Relaxed structures: Au2Ag3Cu3

In Au2Ag3Cu3, every Cu atom was replaced by Zn or Pd. Each began in the structure of Au2Ag3Cu3, and the atoms and the lattice relaxed within its symmetry.

Au2Ag3Zn3 (P4mm), held on the lattice of Au2Ag3Cu3, relaxed in PBEsol (VASP):
{"group": "P4mm", "cell": {"a": 3.956, "c": 7.555}, "sites": [["Ag", "1b", 0.5, 0.5, 0.5136], ["Ag", "2c", 0, 0.5, 0.2451], ["Au", "1a", 0, 0, 0.5155], ["Au", "1a", 0, 0, 0.9804], ["Zn", "1b", 0.5, 0.5, 0.9965], ["Zn", "2c", 0, 0.5, 0.752]]}
